Crystal record: IrIBr2 (C2)

This crystal was built from RuI3 (C2/m) by replacing Ru by Ir, then replacing 66.7% of the I by Br in an ordered pattern.

How was it computed?
The geometry is from r2SCAN+rVV10 (our DFT code, 500 eV cutoff) under symmetry constraints. Single-point runs followed with the hybrid HSE06 (our DFT code). Values from rVV10 (our DFT code) follow a separate relaxation.

Computing times, on virtual CPUs of a shared AMD EPYC server
Method | k-points | One run
r2SCAN+rVV10 (our DFT code) | 4×4×4 | 63 s on 1 CPU
r2SCAN+rVV10 (VASP) | 4×4×4 | not given
rVV10 (our DFT code) | 4×4×4 | 36 s on 1 CPU
r2SCAN+rVV10 (our DFT code, second run) | 4×4×4 | 41 s on 1 CPU
TASK (GPAW) | 4×4×4 | not given
RS-DDH+SOC (our DFT code) | 3×3×2 | 3.7 min on 2 CPUs
HSE06 (our DFT code) | 3×3×3 | 89 s on 1 CPU
One run is the wall time to compute the 8-atom cell from scratch, at fixed geometry with those k-points, plus any analysis of its bands, orbitals and charges, which differs between methods. One run of RS-DDH+SOC (our DFT code) leaves out the run for its permittivity. Semilocal runs correct the energies, forces and stresses of HSE06 (our DFT code) for a coarse k-mesh, and a single run's time leaves them out.

Spin-orbit coupling is left out of the properties listed below, though the crystal holds I and Ir. The formation energy's elemental references include the Br2 molecule and the I2 molecule. The HSE06 k-mesh is coarse, which can put its gap about 0.05 eV off.

What does the calculation predict?
Property | r2SCAN+rVV10 | HSE06 | rVV10
Band gap (eV) | 1.55 | 2.46 | 1.09
Formation energy (eV/atom) | −0.568 | n/a | −0.536
Volume per atom (Å³) | 28.78 | n/a | 29.53
Bulk modulus (GPa) | n/a | n/a | 25
Harmonic-mean electron mass (m_e) | n/a | n/a | 0.843
Harmonic-mean hole mass (m_e) | 1.72 | 1.73 | 1.97

In r2SCAN+rVV10 the gap is indirect; the valence edge is mainly Ir d and I p.

What is known of its stability?
At 0 K, rVV10 finds no imaginary vibration at the zone centre. Its r2SCAN+rVV10 energy of mixing from IrI3 and IrBr3 in the C2/m structure is +11 meV/atom.

Where are the atoms?
data_IrIBr2
_symmetry_space_group_name_H-M 'C2'
_symmetry_Int_Tables_number 5
_cell_length_a 6.55
_cell_length_b 11.2
_cell_length_c 6.559
_cell_angle_alpha 90
_cell_angle_beta 106.87
_cell_angle_gamma 90
loop_
_atom_site_label
_atom_site_fract_x
_atom_site_fract_y
_atom_site_fract_z
Ir1 0 0.165 0
Ir2 0 0.8339 0
Br1 0.2104 0.9984 0.2238
Br2 0.2389 0.6755 0.2133
I1 0.2416 0.3267 0.2448